Hexagonal MgNi2Cu3 from first principles

The starting structure is a calculated one from the Alexandria database (agm002343881).

Method
Our DFT code relaxed the cell in r2SCAN, with our DFT code's soft PAW datasets, plane waves to 500 eV, Gaussian smearing of 0.1 eV. A copy was also relaxed with the hybrid HSE06 (our DFT code), PBEsol (our DFT code) and the machine-learned potential PET-OMat-S.

Computing times, on virtual CPUs of a shared AMD EPYC server
Method | k-points | One run
r2SCAN (our DFT code) | 9×9×9 | 37 s on 1 CPU
r2SCAN (VASP) | 9×9×9 | not given
PBEsol (our DFT code) | 9×9×9 | 27 s on 1 CPU
r2SCAN+rVV10 (our DFT code) | 9×9×9 | 27 s on 1 CPU
HSE06 (our DFT code) | 7×7×7 | 35 s on 4 CPUs
HSE12s (our DFT code) | 7×7×7 | 40 s on 4 CPUs
PET-OMat-S | n/a | under 1 s on 1 CPU
One run is the wall time to compute the 6-atom cell from scratch, at fixed geometry with those k-points, plus any analysis of its bands, orbitals and charges, which differs between methods.

The properties listed below are for a state with no moment on Ni. HSE06 tends to make a metal's bands too wide and its moments too large, so a GGA is often nearer to measurement. The density of states is a broadened average over interpolated bands, and can be 20% or more from the value at the Fermi level itself. A review of the runs doubts the density of states from HSE06 (our DFT code) and HSE12s (our DFT code), as the k-mesh, or the interpolation on it, may be too coarse.

Structure
{"space_group": "P6/mmm (No. 191)", "abc_angstrom": [4.736, 4.736, 4.014], "angles": [90, 90, 120], "sites": [["Mg", "1a", 0, 0, 0], ["Ni", "2c", 0.3333, 0.6667, 0], ["Cu", "3g", 0, 0.5, 0.5]]}

Properties
Property | r2SCAN | HSE06 | PBEsol | PET-OMat-S
Formation energy (eV/atom) | 0.012 | 0.039 | −0.007 | −0.028
Volume per atom (Å³) | 12.99 | 13.35 | 12.89 | 13.36
Bulk modulus (GPa) | n/a | 118 | 139 | 120
Density of states at E_F (states/eV per atom) | 0.49 | 0.29 | 0.52 | n/a
Shear modulus (GPa) | n/a | 57 | 67 | 61
Debye temperature from elasticity (K) | n/a | 402 | 433 | 417
Highest phonon at Γ (cm⁻¹) | n/a | 340 | 361 | 350

It has no band gap in r2SCAN. It has none in HSE06 or HSE12s either. The force field EAM disagrees on the volume per atom, giving 14.56 Å³.

Stability
At 0 K, PBEsol finds a vibration that is very soft or unstable.